Crystal record: NaBa2Fe2N3 (C2/c)

NaBa2Fe2N3 was modelled from LiBa2Fe2N3 (C2/c) by replacing Li by Na.

Method
Structure relaxed by HSE06 in the program VASP. Relaxed separately: r2SCAN (VASP) and the machine-learned potential MACE-MPA-0.

Computing times, on virtual CPUs of a shared Intel Xeon server
Method | k-points | One run
HSE06 (VASP) | 2×2×2 | not given
r2SCAN (VASP) | 5×5×5 | not given
MACE-MPA-0 | n/a | under 1 s on 1 CPU
PBEsol+DMFT (w2dynamics) | 6×6×4 | 13 min on 8 CPUs
One run is the wall time to compute the 16-atom cell from scratch, at fixed geometry with those k-points, plus any analysis of its bands, orbitals and charges, which differs between methods. Semilocal runs correct the energies, forces and stresses of HSE06 (VASP) for a coarse k-mesh, and a single run's time leaves them out. DMFT's k-points and times are for primitive cells, which can have fewer atoms, and one run covers its bands and all the iterations of its loop.

The HSE06 k-mesh is coarse, which can put its gap about 0.1 eV off. Bulk NaBa2Fe2N3 was computed with one antiparallel order, which can lower its symmetry. At its relaxed geometry under PBEsol, the parallel order ends about 160 meV per magnetic atom higher, and no other order was tried. That test may not hold for HSE06, which finds much larger moments.

Properties
Property | HSE06 | r2SCAN | MACE-MPA-0
Band gap (eV) | 1.82 | 0.82 | n/a
Formation energy (eV/atom) | −0.487 | −0.576 | −0.369
Volume per atom (Å³) | 18.54 | 18.14 | 18.26
Bulk modulus (GPa) | n/a | n/a | 51
Harmonic-mean electron mass (m_e) | n/a | 1.596 | n/a

In HSE06 the gap is nearly direct. PBEsol in the program VASP disagrees on the band gap, giving 0.10 eV. Dynamical mean-field theory (PBEsol+DMFT in w2dynamics; U = 7.2 eV and J = 0.82 eV on Fe d; a static U of 6 eV on N p) describes the paramagnet at 600 K. Such results depend on U and J, and some true Mott insulators stay metals. The paramagnet is a bad metal, in which d electrons of Fe scatter too strongly to form quasiparticles, so it has no mass enhancement. It has unscreened d moments of up to 2.9 μB.

Stability
At 0 K, MACE-MPA-0 finds no imaginary vibration in a supercell of 64 atoms.

Structure
data_NaBa2Fe2N3
_symmetry_space_group_name_H-M 'C2/c'
_symmetry_Int_Tables_number 15
_cell_length_a 6.847
_cell_length_b 11.871
_cell_length_c 7.3
_cell_angle_alpha 90
_cell_angle_beta 91.15
_cell_angle_gamma 90
loop_
_atom_site_label
_atom_site_fract_x
_atom_site_fract_y
_atom_site_fract_z
Na1 0 0.1915 0.75
N1 0 0.4012 0.25
N2 0.157 0.1384 0.0343
Fe1 0.129 0.2935 0.1046
Ba1 0.2496 0.0628 0.3989